Relaxed structures: CuInO2

One point defect at a time was put into CuInO2: O vacancy; In interstitial. The perfect cell has 28 atoms. Its lattice was held, and the atoms relaxed.

A neutral O vacancy in CuInO2 (R-3m), 28-atom cell, relaxed in PBEsol:
{"group": "R3", "cell": {"a": 8.754, "c": 17.259}, "sites": [["Cu", "3a", 0, 0, 0.9766], ["Cu", "9b", 0.0386, 0.2264, 0.669], ["Cu", "9b", 0.1433, 0.7052, 0.0003], ["In", "3a", 0, 0, 0.4998], ["In", "9b", 0.0484, 0.2362, 0.1607], ["In", "9b", 0.147, 0.7138, 0.5105], ["O", "3a", 0, 0, 0.0916], ["O", "9b", 0.0392, 0.2338, 0.5632], ["O", "9b", 0.0455, 0.2312, 0.775], ["O", "9b", 0.1347, 0.7051, 0.1062], ["O", "9b", 0.1499, 0.7125, 0.8942]]}

A neutral In interstitial in CuInO2 (R-3m), 28-atom cell, relaxed in PBEsol:
{"group": "R3", "cell": {"a": 8.754, "c": 17.259}, "sites": [["Cu", "3a", 0, 0, 0.713], ["Cu", "9b", 0.0622, 0.2547, 0.3782], ["Cu", "9b", 0.0823, 0.7404, 0.7135], ["In", "3a", 0, 0, 0.0431], ["In", "3a", 0, 0, 0.2173], ["In", "9b", 0.0469, 0.2377, 0.8808], ["In", "9b", 0.1457, 0.7147, 0.2093], ["O", "3a", 0, 0, 0.6064], ["O", "3a", 0, 0, 0.8201], ["O", "9b", 0.0484, 0.2418, 0.4827], ["O", "9b", 0.0503, 0.2409, 0.2735], ["O", "9b", 0.1349, 0.7194, 0.8178], ["O", "9b", 0.1365, 0.7195, 0.6092]]}
